Crystal record: Sn3Ge2Si7 (P3m1)

The starting structure is that of Si (Fd-3m), with 1/4 of the Si replaced by Sn and 1/6 of the Si replaced by Ge in one ordered arrangement.

We optimised the atoms and lattice with plane-wave r2SCAN in our DFT code, keeping the symmetry. We then ran the hybrid HSE06 (VASP) and the hybrid HSE12+SOC (our DFT code) on the result. For comparison we relaxed it with PBEsol (our DFT code).

Computing times, on virtual CPUs of a shared AMD EPYC server
Method | k-points | One run
r2SCAN (our DFT code) | 7×7×1 | 34 s on 1 CPU
r2SCAN (GPAW) | 7×7×1 | not given
PBEsol (our DFT code) | 7×7×1 | 27 s on 1 CPU
revTPSS (VASP) | 7×7×1 | not given
mTASK (VASP) | 7×7×1 | not given
HSE12+SOC (our DFT code) | 4×4×1 | 3.9 min on 4 CPUs
HSE06 (VASP) | 8×8×1 | not given
One run is the wall time to compute the 12-atom cell from scratch, at fixed geometry with those k-points, plus any analysis of its bands, orbitals and charges, which differs between methods. HSE06 (VASP) takes its exact exchange from every second k-point along each axis.

HSE12 is a refit of the screened hybrid HSE06, with more exact exchange.

The crystal is trigonal (P3m1). Its primitive cell in POSCAR format:
Sn3Ge2Si7
1.0
4.0773 0 0
-2.0386 3.531 0
0 0 20.0022
Si Ge Sn
7 2 3
Direct
0 0 0.8751
0.3333 0.6667 0.9104
0 0 0.7578
0.6667 0.3333 0.5801
0.3333 0.6667 0.4224
0.6667 0.3333 0.2053
0.6667 0.3333 0.0883
0.3333 0.6667 0.5425
0 0 0.2426
0.6667 0.3333 0.71
0 0 0.3751
0.3333 0.6667 0.0405

At 0 K, the machine-learned potential PET-OMat-S finds no imaginary vibration in a supercell of 48 atoms. In r2SCAN it is unstable against its elements.

Property | Method and value
Band gap (eV) | r2SCAN gives 0.34, HSE06 gives 0.74, PBEsol gives 0.06, HSE12+SOC gives 0.83
Formation energy (eV/atom) | r2SCAN gives 0.129, PBEsol gives 0.121
Volume per atom (Å³) | r2SCAN gives 24.00, PBEsol gives 23.82
Harmonic-mean electron mass (m_e) | r2SCAN gives 0.100
Harmonic-mean hole mass (m_e) | r2SCAN gives 0.13

In r2SCAN the gap is direct; the valence edge is mainly Si p and Sn p; the conduction edge is mainly Si s and Ge s.